Relaxed structures: GaN

The crystal structure of GaN was changed from wurtzite to rocksalt, P42/mnm or NiAs type. The composition was held, and the atoms and the lattice relaxed within each structure's symmetry.

GaN (P63mc), relaxed in vdW-DF3-opt1 (Quantum ESPRESSO):
{"group": "P6_3mc", "cell": {"a": 3.19, "c": 5.204}, "sites": [["Ga", "2b", "1/3", "2/3", 0.0003], ["N", "2b", "1/3", "2/3", 0.3765]]}

GaN (P42/mnm), relaxed in vdW-DF3-opt1 (Quantum ESPRESSO):
{"group": "P4_2/mnm", "cell": {"a": 5.483, "c": 3.193}, "sites": [["Ga", "4f", 0.1798, 0.1798, 0], ["N", "4g", 0.1824, 0.8176, 0]]}

GaN (P63/mmc), unstable to distortion according to a learned potential, relaxed in vdW-DF3-opt1 (Quantum ESPRESSO):
{"group": "P6_3/mmc", "cell": {"a": 2.982, "c": 5.059}, "sites": [["Ga", "2a", 0, 0, 0], ["N", "2c", "1/3", "2/3", 0.25]]}
